Crystal record: Zn2Al3InSe8 (C2)

This crystal was derived from HgIn2Se4 (I-4) by replacing 75% of the In by Al in an ordered pattern, then replacing Hg by Zn.

How was it computed?
PBEsol: plane-wave DFT (VASP), gave the structure
HSE06@PBE: hybrid DFT (GPAW), at the PBEsol geometry
PET-MAD-S 1.6: machine-learned potential, relaxed for itself

Computing times, on virtual CPUs of a shared server
Method | k-points | One run
PBEsol (VASP) | 4×4×3 | not given
mBJ (VASP) | 4×4×3 | not given
HSE06@PBE (GPAW) | 2×2×2 | 2.1 min on 2 CPUs
PET-MAD-S 1.6 | n/a | under 1 s on 1 CPU
One run is the wall time to compute the 14-atom cell from scratch, at fixed geometry with those k-points, plus any analysis of its bands, orbitals and charges, which differs between methods.

What does the calculation predict?
Method | Band gap (eV) | Formation energy (eV/atom) | Volume per atom (Å³) | Bulk modulus (GPa)
PBEsol | 1.71 | −0.732 | 24.25 | n/a
HSE06@PBE | 2.68 | n/a | n/a | n/a
PET-MAD-S 1.6 | n/a | −0.936 | 24.93 | 42

In PBEsol the gap is direct; the valence edge is mainly Se p.

What is known of its stability?
At 0 K, PET-MAD-S 1.6 finds no imaginary vibration in a supercell of 56 atoms.

Where are the atoms?
The crystal is monoclinic (C2). Its primitive cell in POSCAR format:
Zn2Al3InSe8
1.0
2.7646 -2.7647 -5.5449
2.7646 -2.7647 5.5449
-5.5371 -5.5373 0
Se In Al Zn
8 1 3 2
Direct
0.6245 0.8845 0.5092
0.1236 0.3838 0.0324
0.5946 0.3469 0.7542
0.1237 0.8518 0.254
0.1531 0.9054 0.7458
0.6482 0.3763 0.246
0.6155 0.8755 0.9908
0.1162 0.3764 0.4676
0.9989 0.5011 0.75
0.5016 0.9984 0.25
0.4976 0.4974 0.0051
0.0026 0.0024 0.4949
0.0018 0.0018 0.0043
0.4982 0.4982 0.4957